Relaxed structures from a DFT study of interstitial C in MoSi2 (P6222)

They can include metastable forms and reference structures, such as a clean host or a free molecule. Learned potentials proposed many of the starting structures, and made any amorphous part.

A periodic cell (CMo24Si48), relaxed in r2SCAN:
73
Lattice="0 -7.9397 -6.5772 0 -7.9397 6.5772 -9.1679 0 -6.5772" pbc="T T T"
Si -7.922 -8.451 -10.982
Mo -8.015 -9.88 -8.814
Si -5.709 -8.581 -8.783
Si -8.049 -7.264 -8.791
Mo -5.719 -5.952 -8.772
Si -7.982 -4.598 -8.774
Si -9.136 -1.392 -6.723
Si -9.049 -14.484 -6.618
Si -6.839 -13.171 -6.611
Mo -9.148 -11.864 -6.598
Si -6.859 -10.575 -6.61
Si -4.577 -9.238 -6.588
Mo -6.86 -7.919 -6.577
Si -9.15 -6.649 -6.584
Si -4.554 -6.649 -6.565
Si -6.875 -5.255 -6.585
Mo -9.16 -3.935 -6.597
Si -6.864 -2.662 -6.578
Mo -2.224 -8.031 -6.516
Mo -4.575 -3.989 -6.543
C -0.475 -8.579 -5.159
Si -5.676 -15.191 -4.41
Mo -7.987 -13.792 -4.399
Si -5.746 -12.543 -4.39
Si -3.5 -11.304 -4.381
Si -7.98 -11.222 -4.407
Mo -5.725 -9.919 -4.419
Si -8.041 -8.567 -4.409
Si -5.699 -7.288 -4.396
Mo -3.385 -5.981 -4.394
Mo -8.045 -5.933 -4.401
Si -5.782 -4.595 -4.398
Si -1.127 -4.556 -4.383
Si -8.049 -3.294 -4.384
Si -3.414 -3.316 -4.386
Mo -5.734 -1.962 -4.408
Si -3.475 -8.619 -4.318
Si -1.098 -7.073 -4.348
Mo -1.36 -10.103 -4.235
Si -3.442 -15.241 -2.178
Mo -1.151 -13.937 -2.164
Si -3.433 -12.591 -2.183
Si -5.739 -11.247 -2.184
Mo -7.993 -9.916 -2.236
Si -5.699 -8.593 -2.212
Si -1.144 -8.608 -2.212
Si -8.036 -7.283 -2.217
Si -3.465 -7.295 -2.179
Mo -5.712 -5.931 -2.249
Mo -1.137 -5.947 -2.176
Si -7.99 -4.591 -2.211
Si -3.413 -4.624 -2.2
Si -5.753 -3.298 -2.218
Si -1.18 -3.318 -2.198
Mo -3.441 -1.984 -2.203
Si -1.221 -11.313 -2.134
Mo -3.507 -9.964 -2.143
Si -2.277 -13.192 0.01
Si -2.287 -10.597 0.012
Si -4.593 -9.221 -0.001
Si -0.003 -9.225 -0.035
Mo -6.813 -7.876 -0.047
Mo -2.275 -7.941 -0.01
Si -4.571 -6.629 -0.026
Si -2.303 -5.266 0.009
Mo -4.586 -3.971 -0.028
Si -2.292 -2.705 0.001
Mo -1.135 -9.912 2.192
Si -3.451 -8.589 2.187
Si -1.133 -7.28 2.186
Mo -3.444 -5.976 2.191
Si -1.189 -4.647 2.224
Si -1.123 -8.578 4.376

A periodic cell (CMo24Si48, charge +1, atomic moments summing to 0.9 μB), relaxed in r2SCAN:
73
Lattice="0 -7.9397 -6.5772 0 -7.9397 6.5772 -9.1679 0 -6.5772" pbc="T T T"
Si -8.002 -8.562 -10.972
Mo -7.991 -9.889 -8.751
Si -5.684 -8.568 -8.763
Si -8.002 -7.246 -8.809
Mo -5.709 -5.926 -8.776
Si -7.934 -4.572 -8.812
Mo -8.991 -3.81 -6.682
Si -9.114 -14.561 -6.576
Si -6.847 -13.182 -6.597
Mo -9.133 -11.884 -6.567
Si -6.819 -10.596 -6.585
Si -9.154 -9.233 -6.569
Si -4.556 -9.211 -6.588
Mo -6.871 -7.887 -6.579
Mo -2.253 -7.927 -6.575
Si -4.552 -6.613 -6.581
Si -6.817 -5.225 -6.625
Si -6.801 -2.593 -6.608
Si -9.106 -1.27 -6.617
Si -5.691 -15.203 -4.386
Mo -7.986 -13.87 -4.409
Si -5.713 -12.537 -4.399
Si -7.96 -11.226 -4.404
Si -3.407 -11.229 -4.412
Mo -5.681 -9.901 -4.427
Mo -1.109 -9.913 -4.387
Si -3.434 -8.57 -4.392
Si -8.039 -8.526 -4.416
Si -1.096 -7.266 -4.408
Si -5.702 -7.245 -4.406
Mo -3.42 -5.929 -4.4
Mo -8.053 -5.844 -4.419
Si -5.732 -4.584 -4.393
Si -1.136 -4.591 -4.407
Si -3.407 -3.3 -4.376
Si -7.982 -3.234 -4.376
Mo -5.708 -1.953 -4.388
Mo -7.966 -9.846 -2.288
Mo -1.121 -5.947 -2.26
Si -3.447 -15.223 -2.177
Si -3.401 -12.533 -2.192
Si -5.713 -11.221 -2.221
Mo -3.407 -9.915 -2.209
Si -5.682 -8.563 -2.225
Si -1.093 -8.56 -2.21
Si -8.013 -7.254 -2.202
Si -3.444 -7.277 -2.209
Mo -5.703 -5.935 -2.206
Si -7.972 -4.579 -2.201
Si -3.369 -4.605 -2.21
Si -5.719 -3.299 -2.194
Si -1.145 -3.305 -2.223
Mo -3.417 -1.975 -2.184
Mo -1.126 -13.878 -2.148
Si -1.133 -11.162 -2.092
Si -0.033 -6.685 -0.109
Si -2.279 -13.187 0.001
Mo -4.55 -11.879 0.007
Si -2.283 -10.595 0.027
Si -4.565 -9.221 -0.016
Mo -2.286 -7.971 -0.01
Mo -6.839 -7.912 -0.015
Si -4.563 -6.636 0.008
Si -2.288 -5.391 -0.026
Mo -4.515 -3.97 -0.009
Si -2.228 -2.644 -0.019
C -0.667 -5.282 0.952
Mo -1.132 -9.901 2.191
Si -3.457 -8.592 2.2
Si -1.183 -7.294 2.239
Mo -3.47 -5.976 2.228
Si -1.24 -4.513 2.459
Si -1.087 -8.577 4.39

A periodic cell (CMo24Si48, charge +1, atomic moments summing to 0.9 μB), relaxed in r2SCAN:
73
Lattice="0 -7.9397 -6.5772 0 -7.9397 6.5772 -9.1679 0 -6.5772" pbc="T T T"
Si -8.049 -8.569 -10.975
Si -5.724 -8.565 -8.757
Si -8.032 -7.253 -8.831
Mo -5.751 -5.92 -8.779
Si -7.99 -4.574 -8.795
Mo -8.036 -9.883 -8.745
Si -9.166 -14.562 -6.571
Si -6.892 -13.178 -6.588
Mo -4.569 -11.895 -6.574
Si -6.868 -10.591 -6.577
Si -4.601 -9.209 -6.581
Mo -6.923 -7.875 -6.576
Mo -2.305 -7.926 -6.569
Si -4.598 -6.611 -6.576
Si -6.86 -5.231 -6.619
Mo -9.059 -3.844 -6.64
Si -6.86 -2.602 -6.6
Si -9.165 -1.284 -6.61
Si -5.733 -15.201 -4.387
Mo -8.031 -13.869 -4.406
Si -5.763 -12.531 -4.394
Si -8.008 -11.225 -4.394
Si -3.453 -11.231 -4.401
Mo -5.734 -9.893 -4.415
Mo -1.152 -9.924 -4.384
Si -3.481 -8.567 -4.388
Si -8.085 -8.526 -4.405
Si -1.143 -7.267 -4.405
Si -5.751 -7.238 -4.389
Mo -3.463 -5.927 -4.396
Mo -8.055 -5.835 -4.379
Si -5.764 -4.583 -4.38
Si -1.183 -4.586 -4.404
Si -3.447 -3.295 -4.372
Si -8.011 -3.233 -4.358
Mo -5.749 -1.951 -4.38
Mo -8.023 -9.856 -2.27
Mo -1.167 -5.94 -2.256
Si -3.487 -15.214 -2.177
Si -3.445 -12.532 -2.185
Si -5.761 -11.219 -2.212
Mo -3.458 -9.917 -2.211
Si -5.727 -8.56 -2.214
Si -1.141 -8.563 -2.207
Si -8.059 -7.256 -2.183
Si -3.491 -7.273 -2.205
Mo -5.738 -5.93 -2.181
Si -8.002 -4.574 -2.185
Si -3.421 -4.6 -2.203
Si -5.759 -3.292 -2.183
Si -1.181 -3.294 -2.22
Mo -3.459 -1.967 -2.181
Mo -1.17 -13.872 -2.147
Si -1.18 -11.171 -2.089
Si -0.06 -6.707 -0.163
Si -2.325 -13.187 0.004
Mo -4.597 -11.877 0.011
Mo -0.012 -11.882 0.015
Si -2.328 -10.591 0.025
Si -4.612 -9.223 -0.012
Si -0.034 -9.229 0.014
Mo -2.34 -7.975 -0.015
Mo -6.89 -7.916 -0.004
Si -4.602 -6.635 0.009
Si -2.301 -5.366 -0.025
Si -2.282 -2.657 -0.011
C -0.672 -5.434 1.005
Mo -1.174 -9.893 2.191
Si -3.498 -8.586 2.198
Si -1.229 -7.252 2.225
Mo -3.506 -5.96 2.218
Si -1.254 -4.514 2.443
Si -1.136 -8.568 4.391

A periodic cell (CMo24Si48, charge +1, atomic moments summing to 0.9 μB), relaxed in r2SCAN:
73
Lattice="0 -7.9397 -6.5772 0 -7.9397 6.5772 -9.1679 0 -6.5772" pbc="T T T"
C -6.891 -7.935 -11.421
Si -8.315 -8.621 -10.693
Si -8.021 -4.629 -8.767
Mo -8.053 -9.96 -8.695
Si -5.74 -8.643 -8.667
Si -8.049 -7.257 -8.667
Mo -5.733 -5.937 -8.689
Si -6.88 -13.226 -6.623
Si -4.592 -9.256 -6.552
Mo -2.318 -7.957 -6.562
Si -4.583 -6.651 -6.558
Mo -4.603 -3.944 -6.551
Si -6.905 -2.679 -6.627
Si -6.873 -10.647 -6.549
Mo -6.89 -7.949 -6.531
Si -6.909 -5.252 -6.547
Mo -8.033 -13.94 -4.371
Si -5.767 -12.597 -4.388
Si -8.018 -11.291 -4.384
Si -3.445 -11.272 -4.386
Mo -5.738 -9.946 -4.386
Mo -1.165 -9.944 -4.393
Si -8.058 -8.61 -4.394
Si -3.468 -8.6 -4.375
Si -5.727 -7.287 -4.396
Si -1.185 -7.262 -4.401
Mo -8.051 -5.95 -4.383
Mo -3.446 -5.96 -4.393
Si -5.771 -4.606 -4.384
Si -1.184 -4.629 -4.372
Si -8.021 -3.301 -4.39
Si -3.433 -3.327 -4.377
Mo -5.767 -1.945 -4.394
Si -5.463 -15.214 -4.109
Si -5.657 -8.595 -2.269
Si -8.127 -7.306 -2.266
Si -3.46 -15.239 -2.167
Mo -1.188 -13.909 -2.199
Si -3.432 -12.558 -2.17
Si -5.766 -11.264 -2.196
Si -1.188 -11.282 -2.174
Mo -8.056 -9.954 -2.239
Mo -3.43 -9.931 -2.2
Si -1.161 -8.6 -2.168
Si -3.468 -7.282 -2.191
Mo -1.162 -5.971 -2.187
Mo -5.731 -5.945 -2.241
Si -8.021 -4.636 -2.194
Si -3.435 -4.626 -2.195
Si -5.768 -3.33 -2.194
Si -1.185 -3.333 -2.194
Mo -3.461 -1.989 -2.192
Mo -6.887 -7.954 -0.256
Si -0.02 -14.618 -0.028
Si -2.314 -13.216 0.008
Mo -0.01 -11.953 0.023
Si -2.3 -10.622 0.006
Si -4.588 -9.219 -0.032
Si -0.031 -9.248 0.019
Mo -2.296 -7.943 0.015
Si -4.601 -6.661 -0.024
Si -0.022 -6.643 0.027
Si -2.321 -5.279 -0.009
Mo -4.591 -3.977 0.001
Mo -0.023 -3.981 0.003
Si -2.295 -2.68 -0.011
Si -0.013 -1.298 -0.023
Mo -1.172 -9.936 2.186
Si -3.434 -8.633 2.176
Si -1.149 -7.298 2.201
Mo -3.454 -5.95 2.184
Si -1.173 -4.623 2.193
Si -1.151 -8.617 4.389

A periodic cell (CMo24Si48, charge +2), relaxed in HSE06:
73
Lattice="0 -7.9397 -6.5772 0 -7.9397 6.5772 -9.1679 0 -6.5772" pbc="T T T"
C -6.88 -7.94 -11.452
Si -8.309 -8.642 -10.733
Si -8.002 -4.624 -8.808
Mo -8.04 -9.961 -8.73
Si -5.726 -8.628 -8.712
Si -8.031 -7.252 -8.711
Mo -5.716 -5.925 -8.731
Si -6.854 -13.198 -6.666
Si -6.897 -2.683 -6.665
Mo -9.157 -11.954 -6.573
Si -6.858 -10.632 -6.585
Si -4.576 -9.25 -6.591
Mo -2.303 -7.952 -6.605
Mo -6.874 -7.94 -6.579
Si -4.569 -6.646 -6.591
Si -6.893 -5.251 -6.586
Si -9.165 -1.29 -6.636
Mo -7.966 -13.989 -4.434
Si -5.731 -12.585 -4.429
Si -7.99 -11.278 -4.419
Si -3.429 -11.265 -4.421
Mo -5.721 -9.936 -4.419
Mo -1.158 -9.939 -4.432
Si -8.038 -8.602 -4.43
Si -3.456 -8.59 -4.415
Si -5.715 -7.278 -4.431
Si -1.167 -7.262 -4.442
Mo -3.432 -5.954 -4.422
Mo -8.034 -5.943 -4.418
Si -5.765 -4.601 -4.418
Si -1.179 -4.618 -4.41
Si -8.024 -3.296 -4.431
Si -3.407 -3.322 -4.413
Mo -5.792 -1.892 -4.439
Si -5.448 -15.176 -4.162
Mo -8.037 -9.946 -2.264
Si -5.65 -8.588 -2.297
Si -8.108 -7.297 -2.297
Mo -5.721 -5.938 -2.264
Si -3.438 -15.23 -2.202
Mo -1.171 -13.9 -2.234
Si -3.417 -12.55 -2.203
Si -5.746 -11.254 -2.232
Si -1.172 -11.274 -2.204
Mo -3.417 -9.924 -2.233
Si -1.153 -8.593 -2.201
Si -3.454 -7.277 -2.227
Mo -1.132 -5.962 -2.239
Si -8.012 -4.63 -2.231
Si -3.422 -4.617 -2.234
Si -5.755 -3.319 -2.232
Si -1.167 -3.326 -2.235
Mo -3.457 -1.982 -2.239
Mo -6.874 -7.941 -0.278
Si -0.015 -14.618 -0.069
Si -4.567 -9.204 -0.067
Si -4.583 -6.653 -0.06
Si -2.3 -5.271 -0.053
Si -2.282 -2.67 -0.053
Si -2.3 -13.212 -0.028
Mo -4.592 -11.869 0.004
Si -2.283 -10.609 -0.028
Si -0.014 -9.235 -0.014
Mo -2.279 -7.93 -0.026
Si -0.006 -6.631 -0.013
Mo -4.572 -3.966 -0.044
Mo -0.009 -3.975 -0.044
Si -3.42 -8.618 2.136
Mo -3.43 -5.941 2.146
Mo -1.155 -9.925 2.154
Si -1.129 -7.292 2.161
Si -1.157 -4.615 2.158
Si -1.134 -8.607 4.351

A periodic cell (CMo24Si48, charge +1, net moment 1 μB), relaxed in HSE06:
73
Lattice="0 -7.9397 -6.5772 0 -7.9397 6.5772 -9.1679 0 -6.5772" pbc="T T T"
Si -8.086 -8.59 -10.934
Mo -8.046 -9.948 -8.774
Si -5.732 -8.591 -8.772
Si -8.102 -7.341 -8.699
Mo -5.723 -5.955 -8.727
Si -7.984 -4.587 -8.698
Si -6.739 -12.999 -6.852
Mo -9.146 -11.957 -6.564
Mo -4.597 -11.906 -6.572
Si -6.894 -10.565 -6.557
Si -4.607 -9.25 -6.583
Mo -6.894 -7.957 -6.575
Mo -2.311 -7.963 -6.574
Si -4.579 -6.648 -6.579
Si -6.887 -5.282 -6.568
Mo -4.584 -3.971 -6.566
Si -6.874 -2.683 -6.588
C -8.025 -13.91 -6.118
Si -5.781 -12.574 -4.364
Si -7.989 -11.275 -4.357
Si -3.453 -11.264 -4.372
Mo -1.183 -9.951 -4.383
Mo -5.729 -9.919 -4.384
Si -8.058 -8.619 -4.405
Si -3.457 -8.607 -4.37
Si -5.714 -7.309 -4.414
Si -1.131 -7.297 -4.366
Mo -8.04 -5.964 -4.423
Mo -3.441 -5.974 -4.398
Si -5.76 -4.614 -4.407
Si -8.021 -3.311 -4.406
Si -3.432 -3.332 -4.392
Mo -5.757 -1.971 -4.41
Si -5.724 -15.216 -4.346
Si -1.195 -4.652 -4.34
Mo -8.045 -13.9 -4.136
Mo -1.187 -13.914 -2.26
Si -8.022 -7.307 -2.292
Mo -5.724 -5.956 -2.267
Si -8.061 -4.625 -2.289
Si -3.487 -15.241 -2.207
Si -3.438 -12.58 -2.187
Si -5.752 -11.262 -2.193
Si -1.194 -11.272 -2.19
Mo -8.039 -9.927 -2.2
Mo -3.455 -9.936 -2.182
Si -5.718 -8.602 -2.191
Si -1.162 -8.609 -2.192
Si -3.477 -7.292 -2.188
Si -3.429 -4.63 -2.207
Si -5.763 -3.295 -2.231
Si -1.182 -3.338 -2.194
Mo -3.457 -1.996 -2.208
Mo -1.193 -5.976 -2.149
Si -0.164 -14.805 -0.266
Si -2.293 -13.228 0.004
Si -2.301 -10.63 0.001
Si -4.608 -9.243 -0.001
Si -0.034 -9.246 -0.011
Mo -2.324 -7.958 0.01
Mo -6.923 -7.93 -0.007
Si -4.616 -6.645 0.003
Si -0.023 -6.648 0.01
Si -2.331 -5.283 -0.002
Mo -0.016 -3.972 0.003
Si -2.3 -2.681 -0.006
Si -0.013 -1.366 0.02
Mo -1.156 -9.957 2.165
Si -3.481 -8.598 2.185
Si -1.152 -7.316 2.171
Mo -3.469 -5.957 2.181
Si -1.197 -4.622 2.165
Si -1.15 -8.636 4.35

A periodic cell (CMo24Si48), relaxed in HSE06:
73
Lattice="0 -7.9397 -6.5772 0 -7.9397 6.5772 -9.1679 0 -6.5772" pbc="T T T"
Si -8.082 -8.546 -11.011
Mo -8.162 -9.919 -8.821
Si -5.726 -8.572 -8.769
Si -8.037 -7.272 -8.803
Mo -5.757 -5.944 -8.765
Si -7.998 -4.613 -8.778
Mo -2.307 -7.879 -6.669
Si -9.155 -1.218 -6.684
Si -6.901 -13.197 -6.589
Mo -4.612 -11.902 -6.601
Si -6.879 -10.591 -6.589
Si -4.587 -9.221 -6.584
Mo -6.9 -7.943 -6.594
Si -9.161 -6.608 -6.566
Si -4.592 -6.628 -6.572
Si -6.894 -5.264 -6.582
Si -6.899 -2.666 -6.582
Mo -4.612 -3.996 -6.515
Mo -1.129 -9.914 -4.708
Si -8.029 -3.348 -4.451
Si -5.754 -15.205 -4.391
Mo -8.027 -13.867 -4.389
Si -5.741 -12.541 -4.384
Si -8 -11.247 -4.369
Si -3.421 -11.219 -4.4
Mo -5.725 -9.917 -4.419
Si -8.033 -8.569 -4.374
Si -3.389 -8.639 -4.386
Si -5.709 -7.302 -4.386
Si -1.162 -7.32 -4.412
Mo -8.024 -5.958 -4.392
Mo -3.46 -5.974 -4.369
Si -5.782 -4.63 -4.376
Si -1.192 -4.642 -4.383
Si -3.45 -3.346 -4.352
Mo -5.789 -1.971 -4.358
C -1.278 -9.856 -2.706
Si -3.504 -15.214 -2.199
Mo -1.157 -13.862 -2.234
Si -3.501 -12.557 -2.201
Si -5.753 -11.229 -2.179
Mo -8.017 -9.907 -2.205
Si -5.722 -8.612 -2.182
Si -8.051 -7.268 -2.197
Si -3.485 -7.323 -2.193
Mo -5.757 -5.952 -2.196
Mo -1.185 -5.963 -2.209
Si -8.053 -4.605 -2.211
Si -3.445 -4.638 -2.189
Si -5.798 -3.326 -2.203
Si -1.188 -3.32 -2.214
Mo -3.472 -1.992 -2.215
Mo -3.514 -9.936 -2.015
Si -1.312 -11.441 -1.947
Si -1.062 -8.341 -1.901
Mo -0.01 -4.014 -0.057
Si -2.32 -2.713 -0.097
Si -0.012 -14.547 0.005
Si -2.342 -13.239 0.013
Si -4.644 -9.225 0.045
Mo -6.891 -7.909 -0.006
Si -4.603 -6.618 -0.002
Si -2.323 -5.275 0.019
Mo -0.007 -11.911 0.054
Si -2.336 -10.593 0.117
Si 0.001 -9.269 0.085
Mo -2.334 -7.902 0.099
Mo -1.156 -9.924 2.219
Si -3.506 -8.578 2.227
Si -1.13 -7.268 2.196
Mo -3.492 -5.941 2.203
Si -1.203 -4.575 2.166
Si -1.146 -8.575 4.357

A periodic cell (CMo24Si48, charge -2), relaxed in HSE06:
73
Lattice="0 -7.9397 -6.5772 0 -7.9397 6.5772 -9.1679 0 -6.5772" pbc="T T T"
Si -8.064 -8.525 -10.92
Mo -8.02 -9.895 -8.769
Si -5.7 -8.562 -8.764
Si -8.054 -7.244 -8.765
Mo -5.714 -5.958 -8.78
Si -7.994 -4.566 -8.759
Si -9.162 -14.506 -6.561
Si -6.876 -10.588 -6.589
Si -4.573 -9.211 -6.593
Mo -6.869 -7.913 -6.592
Mo -2.286 -7.895 -6.577
Si -4.556 -6.612 -6.61
Si -6.876 -5.268 -6.606
Mo -9.135 -3.908 -6.56
Si -9.146 -1.227 -6.576
Si -6.888 -13.174 -6.534
Si -6.826 -2.726 -6.49
Si -5.726 -7.222 -4.463
Si -5.749 -12.54 -4.388
Si -8.042 -11.252 -4.41
Si -3.417 -11.229 -4.399
Mo -5.707 -9.907 -4.446
Mo -1.145 -9.883 -4.384
Si -8.053 -8.556 -4.409
Si -3.441 -8.561 -4.389
Si -1.145 -7.239 -4.38
Mo -8.017 -5.914 -4.407
Mo -3.453 -5.932 -4.389
Si -5.737 -4.593 -4.378
Si -1.166 -4.578 -4.379
Si -8.016 -3.273 -4.353
Si -3.43 -3.283 -4.4
Mo -5.708 -1.971 -4.35
Si -5.677 -15.171 -4.333
Mo -8.107 -13.786 -4.307
Si -5.62 -8.556 -2.404
Mo -8.073 -9.964 -2.345
Si -3.438 -15.216 -2.222
Mo -1.14 -13.862 -2.204
Si -3.399 -12.542 -2.203
Si -5.75 -11.266 -2.247
Si -1.174 -11.228 -2.202
Mo -3.409 -9.906 -2.204
Si -1.133 -8.551 -2.186
Si -8.034 -7.267 -2.165
Si -3.453 -7.249 -2.16
Mo -5.745 -5.973 -2.214
Mo -1.169 -5.916 -2.174
Si -7.999 -4.607 -2.187
Si -3.404 -4.59 -2.2
Si -5.754 -3.307 -2.187
Si -1.14 -3.272 -2.217
Mo -3.424 -1.949 -2.187
C -6.497 -9.293 -1.036
Si -4.778 -9.243 -0.085
Si -2.293 -13.18 0
Mo -4.582 -11.924 -0.028
Mo -0.006 -11.874 -0.024
Si -2.31 -10.568 -0.019
Si -0.013 -9.2 -0.01
Mo -2.256 -7.875 0.002
Si -4.58 -6.645 0.01
Si -0.007 -6.61 0.001
Si -2.3 -5.238 -0.008
Mo -4.583 -3.949 -0.018
Si -2.259 -2.634 -0.016
Mo -6.893 -7.7 0.238
Mo -1.193 -9.884 2.135
Si -3.458 -8.581 2.134
Si -1.134 -7.255 2.192
Mo -3.422 -5.909 2.19
Si -1.154 -4.585 2.179
Si -1.114 -8.571 4.376

A periodic cell (CMo24Si48, charge +4), relaxed in HSE06:
73
Lattice="0 -7.9397 -6.5772 0 -7.9397 6.5772 -9.1679 0 -6.5772" pbc="T T T"
Si -8.039 -8.612 -10.959
Mo -8.025 -9.936 -8.754
Si -5.716 -8.656 -8.651
Si -8.053 -7.304 -8.738
Mo -5.729 -5.956 -8.678
Si -7.997 -4.614 -8.741
Si -6.967 -13.215 -6.825
Mo -9.14 -11.947 -6.566
Si -6.865 -10.637 -6.573
Si -4.571 -9.256 -6.554
Mo -6.881 -7.956 -6.552
Mo -2.274 -7.944 -6.57
Si -9.167 -6.634 -6.578
Si -4.561 -6.646 -6.555
Si -6.896 -5.263 -6.556
Mo -4.578 -3.952 -6.552
Si -6.885 -2.655 -6.555
C -5.756 -13.915 -5.471
Mo -7.918 -13.937 -4.367
Si -7.992 -11.269 -4.378
Si -3.421 -11.238 -4.388
Mo -5.711 -9.975 -4.401
Mo -1.146 -9.925 -4.392
Si -8.044 -8.599 -4.385
Si -3.439 -8.613 -4.404
Si -5.71 -7.3 -4.413
Si -1.11 -7.291 -4.386
Mo -8.034 -5.952 -4.4
Mo -3.426 -5.955 -4.401
Si -5.75 -4.61 -4.412
Si -1.161 -4.62 -4.387
Si -8.023 -3.297 -4.407
Si -3.416 -3.31 -4.387
Mo -5.752 -1.933 -4.4
Si -5.776 -15.306 -4.126
Si -5.683 -12.487 -4.135
Si -3.407 -7.31 -2.3
Mo -5.73 -5.954 -2.284
Si -8.058 -4.598 -2.3
Si -3.465 -15.235 -2.167
Mo -1.167 -13.895 -2.216
Si -3.414 -12.548 -2.162
Si -1.178 -11.252 -2.187
Mo -8.001 -9.914 -2.19
Mo -3.438 -9.916 -2.176
Si -5.7 -8.578 -2.222
Si -1.119 -8.6 -2.186
Si -8.066 -7.291 -2.22
Mo -1.131 -5.955 -2.217
Si -3.399 -4.619 -2.221
Si -5.765 -3.332 -2.224
Si -1.162 -3.319 -2.203
Mo -3.46 -1.995 -2.189
Si -5.747 -11.196 -2.078
Si -4.488 -6.629 -0.243
Si -0.013 -14.557 -0.008
Si -2.291 -13.215 0
Si -2.286 -10.615 0.009
Si -4.593 -9.211 0.002
Si -0.005 -9.235 0.007
Mo -2.317 -7.903 0.01
Mo -6.856 -7.818 -0.017
Si -2.276 -5.289 -0.008
Mo -4.602 -4.083 -0.02
Mo -0.017 -3.964 0.004
Si -2.28 -2.68 -0.015
Si -0.008 -1.29 -0.014
Mo -1.147 -9.924 2.186
Si -3.467 -8.582 2.199
Si -1.131 -7.291 2.188
Mo -3.544 -5.912 2.202
Si -1.183 -4.619 2.193
Si -1.134 -8.592 4.377

A periodic cell (CMo24Si48, charge -1, net moment 1 μB), relaxed in HSE06:
73
Lattice="0 -7.9397 -6.5772 0 -7.9397 6.5772 -9.1679 0 -6.5772" pbc="T T T"
Si -8.086 -8.58 -10.996
Si -5.742 -8.589 -8.761
Si -8.03 -7.276 -8.798
Mo -5.756 -5.946 -8.768
Si -7.994 -4.617 -8.782
Mo -8.081 -9.911 -8.709
Mo -2.311 -7.871 -6.684
Si -9.153 -1.216 -6.701
Si -6.899 -13.202 -6.585
Si -6.868 -10.596 -6.574
Si -4.586 -9.212 -6.58
Mo -6.895 -7.918 -6.565
Si -9.161 -6.602 -6.568
Si -4.595 -6.624 -6.572
Si -6.899 -5.27 -6.579
Si -6.908 -2.68 -6.578
Mo -4.614 -4.003 -6.522
Mo -1.153 -9.919 -4.77
Si -5.764 -15.214 -4.386
Mo -8.026 -13.872 -4.384
Si -5.739 -12.544 -4.382
Si -7.997 -11.25 -4.366
Si -3.418 -11.216 -4.407
Mo -5.722 -9.919 -4.415
Si -8.037 -8.557 -4.369
Si -3.386 -8.643 -4.386
Si -5.701 -7.298 -4.383
Si -1.162 -7.339 -4.418
Mo -3.457 -5.973 -4.371
Mo -8.036 -5.942 -4.385
Si -5.797 -4.618 -4.377
Si -1.195 -4.648 -4.383
Si -8.074 -3.306 -4.424
Si -3.456 -3.349 -4.359
Mo -5.79 -1.973 -4.385
C -1.263 -9.876 -2.733
Si -3.513 -15.212 -2.204
Mo -1.152 -13.852 -2.232
Si -3.489 -12.549 -2.207
Si -5.752 -11.23 -2.177
Mo -8.014 -9.903 -2.212
Si -5.721 -8.608 -2.182
Si -8.052 -7.259 -2.198
Si -3.479 -7.329 -2.195
Mo -5.755 -5.951 -2.202
Mo -1.189 -5.977 -2.219
Si -8.042 -4.592 -2.205
Si -3.45 -4.644 -2.193
Si -5.794 -3.309 -2.196
Si -1.192 -3.329 -2.222
Mo -3.486 -1.995 -2.22
Mo -3.512 -9.933 -2.016
Si -1.288 -11.432 -1.941
Si -1.055 -8.371 -1.902
Mo -0.016 -4.022 -0.086
Si -2.337 -2.72 -0.12
Si -0.012 -14.544 0.01
Si -2.345 -13.24 0.007
Si -4.648 -9.221 0.041
Mo -6.895 -7.905 -0.011
Si -4.604 -6.62 -0.003
Si -2.324 -5.282 0.019
Mo -4.611 -3.974 -0.021
Mo -0.008 -11.916 0.07
Si -2.334 -10.595 0.114
Si -0.001 -9.258 0.1
Mo -2.332 -7.903 0.096
Mo -1.163 -9.92 2.224
Si -3.51 -8.577 2.223
Si -1.134 -7.255 2.196
Mo -3.491 -5.944 2.202
Si -1.19 -4.557 2.162
Si -1.147 -8.567 4.351

A periodic cell (CMo24Si48, charge +3, net moment 1 μB), relaxed in HSE06:
73
Lattice="0 -7.9397 -6.5772 0 -7.9397 6.5772 -9.1679 0 -6.5772" pbc="T T T"
Si -8.04 -8.611 -10.955
Mo -8.03 -9.935 -8.753
Si -5.713 -8.653 -8.651
Si -8.057 -7.302 -8.739
Mo -5.732 -5.957 -8.673
Si -7.998 -4.616 -8.743
Si -6.939 -13.203 -6.817
Mo -9.139 -11.948 -6.566
Si -6.867 -10.637 -6.574
Si -4.568 -9.262 -6.56
Mo -2.274 -7.945 -6.57
Si -4.559 -6.65 -6.557
Si -6.897 -5.255 -6.556
Si -6.887 -2.639 -6.558
Mo -6.883 -7.96 -6.549
Mo -4.576 -3.944 -6.549
C -5.781 -13.939 -5.469
Mo -7.942 -13.938 -4.358
Si -7.992 -11.271 -4.381
Si -3.422 -11.251 -4.399
Mo -5.71 -9.981 -4.4
Mo -1.143 -9.924 -4.391
Si -8.049 -8.597 -4.384
Si -3.437 -8.616 -4.403
Si -5.707 -7.303 -4.415
Si -1.112 -7.293 -4.384
Mo -3.422 -5.958 -4.405
Mo -8.038 -5.949 -4.405
Si -5.752 -4.606 -4.412
Si -1.151 -4.629 -4.385
Si -8.024 -3.296 -4.405
Si -3.41 -3.311 -4.386
Mo -5.753 -1.934 -4.391
Si -5.762 -15.3 -4.126
Si -5.681 -12.506 -4.144
Si -3.41 -7.307 -2.293
Mo -5.734 -5.958 -2.288
Si -8.057 -4.602 -2.295
Si -3.461 -15.233 -2.169
Mo -1.158 -13.896 -2.21
Si -3.411 -12.548 -2.161
Si -1.177 -11.251 -2.184
Mo -8.004 -9.92 -2.202
Mo -3.436 -9.915 -2.178
Si -5.704 -8.583 -2.226
Si -1.123 -8.598 -2.179
Si -8.062 -7.29 -2.219
Mo -1.137 -5.955 -2.207
Si -3.397 -4.619 -2.222
Si -5.761 -3.33 -2.223
Si -1.164 -3.319 -2.204
Mo -3.448 -1.984 -2.2
Si -5.748 -11.202 -2.084
Si -4.507 -6.617 -0.234
Mo -4.597 -4.018 -0.054
Si -0.004 -14.561 -0.009
Si -2.289 -13.213 0.001
Si -2.286 -10.612 0.008
Si -4.596 -9.212 0.001
Si -0.005 -9.235 0.008
Mo -6.872 -7.855 -0.022
Mo -2.324 -7.903 0.014
Si -0.002 -6.633 0
Si -2.295 -5.274 0.001
Mo -0.01 -3.959 0
Si -2.284 -2.676 -0.016
Si -0.007 -1.294 -0.016
Mo -1.145 -9.925 2.181
Si -3.469 -8.58 2.197
Si -1.134 -7.287 2.191
Mo -3.515 -5.937 2.229
Si -1.182 -4.62 2.192
Si -1.131 -8.593 4.375
